Relaxed structures: Bi4As2S3

One point defect at a time was put into Bi4As2S3: As-on-S antisite (6-fold site); S vacancy (3-fold site); As-on-Bi antisite (3-fold site). The perfect cell has 36 atoms. Its lattice was held, and the atoms relaxed.

Bi4As2S3 (P-3m1), relaxed in r2SCAN+D4 (our DFT code):
{"group": "P-3m1", "cell": {"a": 4.11, "c": 16.303}, "sites": [["As", "2d", "1/3", "2/3", 0.2102], ["Bi", "2c", 0, 0, 0.3326], ["Bi", "2d", "1/3", "2/3", 0.8876], ["S", "1a", 0, 0, 0], ["S", "2d", "1/3", "2/3", 0.5839]]}

Bi4As2S3 (P-3m1), relaxed in optB88-vdW (CP2K):
{"group": "P-3m1", "cell": {"a": 4.2, "c": 16.295}, "sites": [["As", "2d", "1/3", "2/3", 0.2138], ["Bi", "2c", 0, 0, 0.3393], ["Bi", "2d", "1/3", "2/3", 0.8858], ["S", "1a", 0, 0, 0], ["S", "2d", "1/3", "2/3", 0.5749]]}

A neutral As-on-S antisite (6-fold site) in Bi4As2S3 (P-3m1), 36-atom cell, relaxed in r2SCAN+D3(BJ) (our DFT code):
{"group": "P-3m1", "cell": {"a": 8.207, "c": 16.229}, "sites": [["As", "1a", 0, 0, 0], ["As", "2d", "1/3", "2/3", 0.2141], ["As", "6i", 0.1669, 0.3339, 0.7888], ["Bi", "2c", 0, 0, 0.335], ["Bi", "2d", "1/3", "2/3", 0.8875], ["Bi", "6i", 0.0001, 0.5001, 0.6665], ["Bi", "6i", 0.1659, 0.3318, 0.1125], ["S", "2d", "1/3", "2/3", 0.5812], ["S", "3e", 0, 0.5, 0], ["S", "6i", 0.1666, 0.3333, 0.4182]]}

A neutral As-on-S antisite (6-fold site) in Bi4As2S3 (P-3m1), 36-atom cell, relaxed in rVV10 (our DFT code):
{"group": "P-3m1", "cell": {"a": 8.379, "c": 16.281}, "sites": [["As", "1a", 0, 0, 0], ["As", "2d", "1/3", "2/3", 0.2175], ["As", "6i", 0.1672, 0.3344, 0.7855], ["Bi", "2c", 0, 0, 0.3406], ["Bi", "2d", "1/3", "2/3", 0.8864], ["Bi", "6i", 0.0002, 0.5001, 0.6604], ["Bi", "6i", 0.1661, 0.3321, 0.1141], ["S", "2d", "1/3", "2/3", 0.5741], ["S", "3e", 0, 0.5, 0], ["S", "6i", 0.1664, 0.3328, 0.4252]]}

A neutral As-on-S antisite (6-fold site) in Bi4As2S3 (P-3m1), 36-atom cell, relaxed in r2SCAN+D4 (our DFT code):
{"group": "P-3m1", "cell": {"a": 8.22, "c": 16.303}, "sites": [["As", "1a", 0, 0, 0], ["As", "2d", "1/3", "2/3", 0.2133], ["As", "6i", 0.1669, 0.3339, 0.7896], ["Bi", "2c", 0, 0, 0.334], ["Bi", "2d", "1/3", "2/3", 0.8878], ["Bi", "6i", 0.0002, 0.5001, 0.6675], ["Bi", "6i", 0.1659, 0.3317, 0.1122], ["S", "2d", "1/3", "2/3", 0.5827], ["S", "3e", 0, 0.5, 0], ["S", "6i", 0.1666, 0.3333, 0.4167]]}

A neutral As-on-S antisite (6-fold site) in Bi4As2S3 (P-3m1), 36-atom cell, relaxed in optB88-vdW (CP2K):
{"group": "P-3m1", "cell": {"a": 8.4, "c": 16.295}, "sites": [["As", "1a", 0, 0, 0], ["As", "2d", "1/3", "2/3", 0.2176], ["As", "6i", 0.1672, 0.3344, 0.7855], ["Bi", "2c", 0, 0, 0.3408], ["Bi", "2d", "1/3", "2/3", 0.8858], ["Bi", "6i", 0.0001, 0.5, 0.3397], ["Bi", "6i", 0.1659, 0.3318, 0.1145], ["S", "2d", "1/3", "2/3", 0.5732], ["S", "3e", 0, 0.5, 0], ["S", "6i", 0.1663, 0.3327, 0.4264]]}

A neutral S vacancy (3-fold site) in Bi4As2S3 (P-3m1), 36-atom cell, relaxed in r2SCAN+D3(BJ) (our DFT code):
{"group": "P3m1", "cell": {"a": 8.207, "c": 16.229}, "sites": [["As", "1a", 0, 0, 0.7903], ["As", "1c", "2/3", "1/3", 0.2198], ["As", "3d", 0.1667, 0.3334, 0.2108], ["As", "3d", 0.5001, 0.0002, 0.7886], ["Bi", "1a", 0, 0, 0.113], ["Bi", "1b", "1/3", "2/3", 0.3347], ["Bi", "1b", "1/3", "2/3", 0.6641], ["Bi", "1c", "2/3", "1/3", 0.888], ["Bi", "3d", 0.1675, 0.335, 0.8867], ["Bi", "3d", 0.3265, 0.1632, 0.3325], ["Bi", "3d", 0.3328, 0.1664, 0.6656], ["Bi", "3d", 0.5002, 0.0005, 0.1121], ["S", "1b", "1/3", "2/3", 0.0035], ["S", "1c", "2/3", "1/3", 0.5825], ["S", "3d", 0.1654, 0.3309, 0.5809], ["S", "3d", 0.3364, 0.1682, 0.0009], ["S", "3d", 0.5013, 0.0027, 0.4151]]}

A neutral S vacancy (3-fold site) in Bi4As2S3 (P-3m1), 36-atom cell, relaxed in rVV10 (our DFT code):
{"group": "P3m1", "cell": {"a": 8.379, "c": 16.281}, "sites": [["As", "1a", 0, 0, 0.7879], ["As", "1c", "2/3", "1/3", 0.2248], ["As", "3d", 0.167, 0.334, 0.2141], ["As", "3d", 0.5007, 0.0013, 0.7861], ["Bi", "1a", 0, 0, 0.1135], ["Bi", "1b", "1/3", "2/3", 0.3394], ["Bi", "1b", "1/3", "2/3", 0.6585], ["Bi", "1c", "2/3", "1/3", 0.8871], ["Bi", "3d", 0.0014, 0.5007, 0.1129], ["Bi", "3d", 0.1671, 0.3343, 0.8854], ["Bi", "3d", 0.3294, 0.1647, 0.3375], ["Bi", "3d", 0.3332, 0.1666, 0.6598], ["S", "1b", "1/3", "2/3", 0.0051], ["S", "1c", "2/3", "1/3", 0.5757], ["S", "3d", 0.1656, 0.3313, 0.5747], ["S", "3d", 0.3346, 0.1673, 0.0019], ["S", "3d", 0.5014, 0.0029, 0.4222]]}

A neutral S vacancy (3-fold site) in Bi4As2S3 (P-3m1), 36-atom cell, relaxed in r2SCAN+D4 (our DFT code):
{"group": "P3m1", "cell": {"a": 8.22, "c": 16.303}, "sites": [["As", "1a", 0, 0, 0.791], ["As", "1c", "2/3", "1/3", 0.2187], ["As", "3d", 0.1667, 0.3333, 0.2099], ["As", "3d", 0.5002, 0.0004, 0.7895], ["Bi", "1a", 0, 0, 0.1128], ["Bi", "1b", "1/3", "2/3", 0.3337], ["Bi", "1b", "1/3", "2/3", 0.6657], ["Bi", "1c", "2/3", "1/3", 0.8887], ["Bi", "3d", 0.1675, 0.3349, 0.8868], ["Bi", "3d", 0.3273, 0.1637, 0.331], ["Bi", "3d", 0.3329, 0.1664, 0.6668], ["Bi", "3d", 0.5, 0.0001, 0.1115], ["S", "1b", "1/3", "2/3", 0.0034], ["S", "1c", "2/3", "1/3", 0.5842], ["S", "3d", 0.1656, 0.3312, 0.5829], ["S", "3d", 0.3368, 0.1684, 0.001], ["S", "3d", 0.5013, 0.0026, 0.4133]]}

A neutral S vacancy (3-fold site) in Bi4As2S3 (P-3m1), 36-atom cell, relaxed in optB88-vdW (CP2K):
{"group": "P3m1", "cell": {"a": 8.4, "c": 16.295}, "sites": [["As", "1a", 0, 0, 0.788], ["As", "1c", "2/3", "1/3", 0.2256], ["As", "3d", 0.1669, 0.3337, 0.214], ["As", "3d", 0.5004, 0.0008, 0.786], ["Bi", "1a", 0, 0, 0.1143], ["Bi", "1b", "1/3", "2/3", 0.3395], ["Bi", "1b", "1/3", "2/3", 0.6586], ["Bi", "1c", "2/3", "1/3", 0.8868], ["Bi", "3d", 0.0015, 0.5008, 0.1133], ["Bi", "3d", 0.1672, 0.3344, 0.8848], ["Bi", "3d", 0.3299, 0.165, 0.3378], ["Bi", "3d", 0.333, 0.1665, 0.6596], ["S", "1b", "1/3", "2/3", 0.0056], ["S", "1c", "2/3", "1/3", 0.5748], ["S", "3d", 0.1653, 0.3306, 0.5738], ["S", "3d", 0.3357, 0.1678, 0.0017], ["S", "3d", 0.5011, 0.0021, 0.4232]]}

A neutral As-on-Bi antisite (3-fold site) in Bi4As2S3 (P-3m1), 36-atom cell, relaxed in r2SCAN+D3(BJ) (our DFT code):
{"group": "P3", "cell": {"a": 8.207, "c": 16.229}, "sites": [["As", "1a", 0, 0, 0.7894], ["As", "1b", "1/3", "2/3", 0.345], ["As", "1c", "2/3", "1/3", 0.2122], ["As", "3d", 0.0011, 0.5005, 0.7888], ["As", "3d", 0.1643, 0.8327, 0.2124], ["Bi", "1a", 0, 0, 0.1189], ["Bi", "1b", "1/3", "2/3", 0.6688], ["Bi", "1c", "2/3", "1/3", 0.8908], ["Bi", "3d", 0.1642, 0.3349, 0.8862], ["Bi", "3d", 0.3265, 0.13, 0.3308], ["Bi", "3d", 0.3335, 0.1637, 0.6652], ["Bi", "3d", 0.4885, 0.0027, 0.1119], ["S", "1a", 0, 0, 0.4153], ["S", "1b", "1/3", "2/3", 0.0032], ["S", "1c", "2/3", "1/3", 0.5787], ["S", "3d", 0.047, 0.5216, 0.4137], ["S", "3d", 0.1633, 0.8331, 0.5832], ["S", "3d", 0.3431, 0.1642, 0.9995]]}

A neutral As-on-Bi antisite (3-fold site) in Bi4As2S3 (P-3m1), 36-atom cell, relaxed in rVV10 (our DFT code):
{"group": "P3", "cell": {"a": 8.379, "c": 16.281}, "sites": [["As", "1a", 0, 0, 0.7865], ["As", "1b", "1/3", "2/3", 0.3501], ["As", "1c", "2/3", "1/3", 0.2156], ["As", "3d", 0.0008, 0.5005, 0.7859], ["As", "3d", 0.1645, 0.8327, 0.2156], ["Bi", "1a", 0, 0, 0.1202], ["Bi", "1b", "1/3", "2/3", 0.6637], ["Bi", "1c", "2/3", "1/3", 0.8898], ["Bi", "3d", 0.1637, 0.3346, 0.8851], ["Bi", "3d", 0.3276, 0.1339, 0.3365], ["Bi", "3d", 0.3339, 0.1638, 0.6593], ["Bi", "3d", 0.4881, 0.0025, 0.113], ["S", "1a", 0, 0, 0.4221], ["S", "1b", "1/3", "2/3", 0.0038], ["S", "1c", "2/3", "1/3", 0.5712], ["S", "3d", 0.043, 0.5221, 0.4195], ["S", "3d", 0.1632, 0.8328, 0.5768], ["S", "3d", 0.342, 0.164, 0.9995]]}

A neutral As-on-Bi antisite (3-fold site) in Bi4As2S3 (P-3m1), 36-atom cell, relaxed in r2SCAN+D4 (our DFT code):
{"group": "P3", "cell": {"a": 8.22, "c": 16.303}, "sites": [["As", "1a", 0, 0, 0.7902], ["As", "1b", "1/3", "2/3", 0.3447], ["As", "1c", "2/3", "1/3", 0.2113], ["As", "3d", 0.0012, 0.5005, 0.7894], ["As", "3d", 0.1645, 0.833, 0.2116], ["Bi", "1a", 0, 0, 0.1188], ["Bi", "1b", "1/3", "2/3", 0.6698], ["Bi", "1c", "2/3", "1/3", 0.8912], ["Bi", "3d", 0.1639, 0.3352, 0.8863], ["Bi", "3d", 0.3261, 0.1275, 0.3297], ["Bi", "3d", 0.3332, 0.1631, 0.6662], ["Bi", "3d", 0.4878, 0.0032, 0.1113], ["S", "1a", 0, 0, 0.4135], ["S", "1b", "1/3", "2/3", 0.003], ["S", "1c", "2/3", "1/3", 0.5805], ["S", "3d", 0.0478, 0.521, 0.4128], ["S", "3d", 0.1632, 0.8331, 0.5847], ["S", "3d", 0.3438, 0.1636, 0.9994]]}

A neutral As-on-Bi antisite (3-fold site) in Bi4As2S3 (P-3m1), 36-atom cell, relaxed in optB88-vdW (CP2K):
{"group": "P3", "cell": {"a": 8.4, "c": 16.295}, "sites": [["As", "1a", 0, 0, 0.7865], ["As", "1b", "1/3", "2/3", 0.3504], ["As", "1c", "2/3", "1/3", 0.2154], ["As", "3d", 0.0009, 0.5007, 0.7858], ["As", "3d", 0.1651, 0.833, 0.2158], ["Bi", "1a", 0, 0, 0.1221], ["Bi", "1b", "1/3", "2/3", 0.6642], ["Bi", "1c", "2/3", "1/3", 0.8901], ["Bi", "3d", 0.163, 0.3355, 0.8842], ["Bi", "3d", 0.327, 0.1273, 0.3367], ["Bi", "3d", 0.333, 0.1623, 0.6589], ["Bi", "3d", 0.4859, 0.0036, 0.1129], ["S", "1a", 0, 0, 0.4227], ["S", "1b", "1/3", "2/3", 0.0034], ["S", "1c", "2/3", "1/3", 0.5704], ["S", "3d", 0.0463, 0.5231, 0.4209], ["S", "3d", 0.1623, 0.8323, 0.5758], ["S", "3d", 0.3434, 0.163, 0.9996]]}
